Relaxed structures: CsRbAg2F6

The Rb and Cs atoms of CsRbAg2F6 were arranged in different patterns on the sites that they share. All patterns used one cell of 20 atoms with 4 of these sites, and the atoms and the lattice relaxed.

CsRbAg2F6 (P4/mmm), P4/mmm order with 67% unlike pairs, relaxed in r2SCAN (VASP) (doubtful):
{"group": "P4/mmm", "cell": {"a": 6.196, "c": 4.384}, "sites": [["Ag", "2f", 0, 0.5, 0], ["Cs", "1b", 0, 0, 0.5], ["F", "2e", 0, 0.5, 0.5], ["F", "4j", 0.2568, 0.2568, 0], ["Rb", "1d", 0.5, 0.5, 0.5]]}

CsRbAg2F6 (P4/mmm), P4/mmm order with 67% unlike pairs, relaxed in PBEsol (VASP) (doubtful: the cells may differ in a second way, such as a distortion that only some of them made, so their differences needn't come from the stated change):
{"group": "P4/mmm", "cell": {"a": 6.165, "c": 4.365}, "sites": [["Ag", "2f", 0, 0.5, 0], ["Cs", "1b", 0, 0, 0.5], ["F", "2e", 0, 0.5, 0.5], ["F", "4j", 0.256, 0.256, 0], ["Rb", "1d", 0.5, 0.5, 0.5]]}

CsRbAg2F6 (P4/mmm), P4/mmm order with 67% unlike pairs, relaxed in LDA (SIESTA):
{"group": "P4/mmm", "cell": {"a": 6.047, "c": 4.277}, "sites": [["Ag", "2f", 0, 0.5, 0], ["Cs", "1b", 0, 0, 0.5], ["F", "2e", 0, 0.5, 0.5], ["F", "4j", 0.257, 0.257, 0], ["Rb", "1d", 0.5, 0.5, 0.5]]}

CsRbAg2F6 (P4/mmm), P4/mmm order with 33% unlike pairs, relaxed in r2SCAN (VASP) (doubtful):
{"group": "P4/mmm", "cell": {"a": 4.379, "c": 8.776}, "sites": [["Ag", "2h", 0.5, 0.5, 0.2527], ["Cs", "1a", 0, 0, 0], ["F", "1c", 0.5, 0.5, 0], ["F", "1d", 0.5, 0.5, 0.5], ["F", "4i", 0, 0.5, 0.2586], ["Rb", "1b", 0, 0, 0.5]]}

CsRbAg2F6 (P4/mmm), P4/mmm order with 33% unlike pairs, relaxed in PBEsol (VASP) (doubtful: the cells may differ in a second way, such as a distortion that only some of them made, so their differences needn't come from the stated change):
{"group": "P4/mmm", "cell": {"a": 4.358, "c": 8.737}, "sites": [["Ag", "2h", 0.5, 0.5, 0.2523], ["Cs", "1a", 0, 0, 0], ["F", "1c", 0.5, 0.5, 0], ["F", "1d", 0.5, 0.5, 0.5], ["F", "4i", 0, 0.5, 0.2577], ["Rb", "1b", 0, 0, 0.5]]}

CsRbAg2F6 (P4/mmm), P4/mmm order with 33% unlike pairs, relaxed in LDA (SIESTA):
{"group": "P4/mmm", "cell": {"a": 4.275, "c": 8.56}, "sites": [["Ag", "2h", 0.5, 0.5, 0.2519], ["Cs", "1a", 0, 0, 0], ["F", "1c", 0.5, 0.5, 0], ["F", "1d", 0.5, 0.5, 0.5], ["F", "4i", 0, 0.5, 0.258], ["Rb", "1b", 0, 0, 0.5]]}
